Relaxed structures: In3Al3N2As4

Hydrostatic pressure was applied to In3Al3N2As4. The atoms and the lattice relaxed at each pressure.

In3Al3N2As4 (P3m1), at 0.5 GPa, relaxed in PBEsol (VASP):
{"group": "P3m1", "cell": {"a": 3.846, "c": 19.405}, "sites": [["Al", "1a", 0, 0, 0.8558], ["Al", "1c", "2/3", "1/3", 0.3113], ["Al", "1c", "2/3", "1/3", 0.6807], ["As", "1a", 0, 0, 0.634], ["As", "1c", "2/3", "1/3", 0.1173], ["As", "1c", "2/3", "1/3", 0.4379], ["As", "1c", "2/3", "1/3", 0.8065], ["In", "1a", 0, 0, 0.1803], ["In", "1a", 0, 0, 0.5003], ["In", "1c", "2/3", "1/3", 0.9813], ["N", "1a", 0, 0, 0.292], ["N", "1a", 0, 0, 0.9526]]}

In3Al3N2As4 (P3m1), at 1 GPa, relaxed in PBEsol (VASP):
{"group": "P3m1", "cell": {"a": 3.836, "c": 19.377}, "sites": [["Al", "1a", 0, 0, 0.8558], ["Al", "1c", "2/3", "1/3", 0.3113], ["Al", "1c", "2/3", "1/3", 0.6807], ["As", "1a", 0, 0, 0.6339], ["As", "1c", "2/3", "1/3", 0.1172], ["As", "1c", "2/3", "1/3", 0.4377], ["As", "1c", "2/3", "1/3", 0.8064], ["In", "1a", 0, 0, 0.1804], ["In", "1a", 0, 0, 0.5004], ["In", "1c", "2/3", "1/3", 0.9813], ["N", "1a", 0, 0, 0.2922], ["N", "1a", 0, 0, 0.9527]]}

In3Al3N2As4 (P3m1), at 1.5 GPa, relaxed in PBEsol (VASP):
{"group": "P3m1", "cell": {"a": 3.827, "c": 19.351}, "sites": [["Al", "1a", 0, 0, 0.8559], ["Al", "1c", "2/3", "1/3", 0.3112], ["Al", "1c", "2/3", "1/3", 0.6808], ["As", "1a", 0, 0, 0.6338], ["As", "1c", "2/3", "1/3", 0.1171], ["As", "1c", "2/3", "1/3", 0.4376], ["As", "1c", "2/3", "1/3", 0.8063], ["In", "1a", 0, 0, 0.1805], ["In", "1a", 0, 0, 0.5004], ["In", "1c", "2/3", "1/3", 0.9814], ["N", "1a", 0, 0, 0.2923], ["N", "1a", 0, 0, 0.9528]]}
